Relaxed structures: GaB2As3

One point defect at a time was put into GaB2As3: B-on-As antisite (site 5 of 6); F interstitial. The perfect cell has 36 atoms. Its lattice was held, and the atoms relaxed.

GaB2As3 (P3m1), relaxed in r2SCAN (VASP):
{"group": "P3m1", "cell": {"a": 3.563, "c": 18.007}, "sites": [["As", "1b", "1/3", "2/3", 0.2359], ["As", "1b", "1/3", "2/3", 0.5426], ["As", "1b", "1/3", "2/3", 0.8504], ["As", "1c", "2/3", "1/3", 0.0443], ["As", "1c", "2/3", "1/3", 0.3886], ["As", "1c", "2/3", "1/3", 0.6966], ["B", "1b", "1/3", "2/3", 0.3514], ["B", "1b", "1/3", "2/3", 0.6591], ["B", "1c", "2/3", "1/3", 0.5051], ["B", "1c", "2/3", "1/3", 0.8133], ["Ga", "1b", "1/3", "2/3", 0.9855], ["Ga", "1c", "2/3", "1/3", 0.1773]]}

GaB2As3 (P3m1), relaxed in PBEsol (VASP):
{"group": "P3m1", "cell": {"a": 3.547, "c": 17.983}, "sites": [["As", "1b", "1/3", "2/3", 0.151], ["As", "1b", "1/3", "2/3", 0.4573], ["As", "1b", "1/3", "2/3", 0.7628], ["As", "1c", "2/3", "1/3", 0.3041], ["As", "1c", "2/3", "1/3", 0.6106], ["As", "1c", "2/3", "1/3", 0.9556], ["B", "1b", "1/3", "2/3", 0.3409], ["B", "1b", "1/3", "2/3", 0.6474], ["B", "1c", "2/3", "1/3", 0.1874], ["B", "1c", "2/3", "1/3", 0.4942], ["Ga", "1b", "1/3", "2/3", 0.0159], ["Ga", "1c", "2/3", "1/3", 0.8228]]}

A neutral B-on-As antisite (site 5 of 6) in GaB2As3 (P3m1), 36-atom cell, relaxed in r2SCAN (VASP):
{"group": "P31m", "cell": {"a": 6.172, "c": 18.007}, "sites": [["As", "1a", 0, 0, 0.2386], ["As", "1a", 0, 0, 0.544], ["As", "2b", "1/3", "2/3", 0.2365], ["As", "2b", "1/3", "2/3", 0.5456], ["As", "2b", "1/3", "2/3", 0.8495], ["As", "3c", 0, 0.6659, 0.3904], ["As", "3c", 0, 0.6713, 0.7002], ["As", "3c", 0, 0.6874, 0.0424], ["B", "1a", 0, 0, 0.3534], ["B", "1a", 0, 0, 0.6597], ["B", "1a", 0, 0, 0.8405], ["B", "2b", "1/3", "2/3", 0.3521], ["B", "2b", "1/3", "2/3", 0.6626], ["B", "3c", 0, 0.666, 0.507], ["B", "3c", 0, 0.7058, 0.8177], ["Ga", "1a", 0, 0, 0.957], ["Ga", "2b", "1/3", "2/3", 0.9834], ["Ga", "3c", 0, 0.6692, 0.1748]]}

A neutral B-on-As antisite (site 5 of 6) in GaB2As3 (P3m1), 36-atom cell, relaxed in PBEsol (VASP):
{"group": "P31m", "cell": {"a": 6.144, "c": 17.983}, "sites": [["As", "1a", 0, 0, 0.2402], ["As", "1a", 0, 0, 0.5443], ["As", "2b", "1/3", "2/3", 0.2379], ["As", "2b", "1/3", "2/3", 0.5459], ["As", "2b", "1/3", "2/3", 0.8481], ["As", "3c", 0, 0.6659, 0.3913], ["As", "3c", 0, 0.6709, 0.6999], ["As", "3c", 0, 0.6929, 0.0422], ["B", "1a", 0, 0, 0.3548], ["B", "1a", 0, 0, 0.6599], ["B", "1a", 0, 0, 0.8369], ["B", "2b", "1/3", "2/3", 0.3534], ["B", "2b", "1/3", "2/3", 0.6628], ["B", "3c", 0, 0.6659, 0.5077], ["B", "3c", 0, 0.7049, 0.8175], ["Ga", "1a", 0, 0, 0.9523], ["Ga", "2b", "1/3", "2/3", 0.9827], ["Ga", "3c", 0, 0.6692, 0.1748]]}

A neutral F interstitial in GaB2As3 (P3m1), 36-atom cell, relaxed in r2SCAN (VASP):
{"group": "P31m", "cell": {"a": 6.172, "c": 18.007}, "sites": [["As", "3c", 0, 0.3324, 0.6948], ["As", "3c", 0, 0.3334, 0.3893], ["As", "3c", 0, 0.3409, 0.0474], ["As", "3c", 0, 0.6594, 0.847], ["As", "3c", 0, 0.6666, 0.5421], ["As", "3c", 0, 0.667, 0.2379], ["B", "3c", 0, 0.3325, 0.8108], ["B", "3c", 0, 0.3333, 0.5049], ["B", "3c", 0, 0.6665, 0.6577], ["B", "3c", 0, 0.667, 0.3523], ["F", "1a", 0, 0, 0.9331], ["Ga", "3c", 0, 0.3341, 0.1779], ["Ga", "3c", 0, 0.6772, 0.9825]]}

A neutral F interstitial in GaB2As3 (P3m1), 36-atom cell, relaxed in PBEsol (VASP):
{"group": "P31m", "cell": {"a": 6.144, "c": 17.983}, "sites": [["As", "3c", 0, 0.3324, 0.6944], ["As", "3c", 0, 0.3334, 0.3898], ["As", "3c", 0, 0.339, 0.0474], ["As", "3c", 0, 0.6598, 0.8461], ["As", "3c", 0, 0.6666, 0.5421], ["As", "3c", 0, 0.6669, 0.239], ["B", "3c", 0, 0.3321, 0.8103], ["B", "3c", 0, 0.3333, 0.5054], ["B", "3c", 0, 0.6664, 0.6577], ["B", "3c", 0, 0.6669, 0.3533], ["F", "1a", 0, 0, 0.9312], ["Ga", "3c", 0, 0.3338, 0.1779], ["Ga", "3c", 0, 0.6744, 0.9817]]}
